Crystal record: VCoSiGe (Pmm2)

VCoSiGe was derived from HfCoGe2 (P4/nmm) by replacing Hf by V, then making a 1 + 1 superlattice of Ge and Si (100) planes (on the ordered crystal's own axes).

Method
r2SCAN: meta-GGA DFT (our DFT code), gave the structure
HSE06: hybrid DFT (our DFT code), relaxed for itself
PBEsol: plane-wave DFT (our DFT code), relaxed for itself
PET-OMat-S: machine-learned potential, relaxed for itself

Computing times, on virtual CPUs of a shared AMD EPYC server
Method | k-points | One run
r2SCAN (our DFT code) | 10×10×5 | 1.8 min on 1 CPU
r2SCAN (VASP) | 10×10×5 | not given
PBEsol (our DFT code) | 10×10×5 | 80 s on 1 CPU
r2SCAN (our DFT code, second run) | 10×10×5 | 73 s on 1 CPU
HSE06 (our DFT code) | 10×10×5 | 72 s on 8 CPUs
HISS (our DFT code) | 10×10×5 | 77 s on 8 CPUs
PET-OMat-S | n/a | under 1 s on 1 CPU
One run is the wall time to compute the 8-atom cell from scratch, at fixed geometry with those k-points, plus any analysis of its bands, orbitals and charges, which differs between methods.

The properties listed below are for a state with no moment on Co. HSE06 tends to make a metal's bands too wide and its moments too large, so a GGA is often nearer to measurement. The density of states is a broadened average over interpolated bands, and can be 20% or more from the value at the Fermi level itself.

Structure
The crystal is orthorhombic, Pmm2 (No. 25), with a = 3.568 Å, b = 3.569 Å, c = 8.040 Å. Its sites are Co 1a (0, 0, 0.993), 1d (1/2, 1/2, 0.993); Si 1a (0, 0, 0.504), 1c (1/2, 0, 0.824); Ge 1d (1/2, 1/2, 0.503), 1b (0, 1/2, 0.178); V 1b (0, 1/2, 0.740), 1c (1/2, 0, 0.265).

Properties
Formation energy (eV/atom): r2SCAN gives −0.215, HSE06 gives −0.175, PBEsol gives −0.365, PET-OMat-S gives −0.288
Volume per atom (Å³): r2SCAN gives 12.80, HSE06 gives 12.62, PBEsol gives 12.63, PET-OMat-S gives 13.07
Bulk modulus (GPa): PET-OMat-S gives 151
Density of states within 0.4 eV of E_F (states/eV per atom): r2SCAN gives 0.69, HSE06 gives 0.40, PBEsol gives 0.78

It has no band gap in r2SCAN, and the states at the Fermi level are mainly V d and Co d. It has none in HSE06 or HISS either. GAM in the program VASP disagrees on the formation energy, giving −0.492 eV/atom.

Stability
At 0 K, PBEsol finds no imaginary vibration at the zone centre.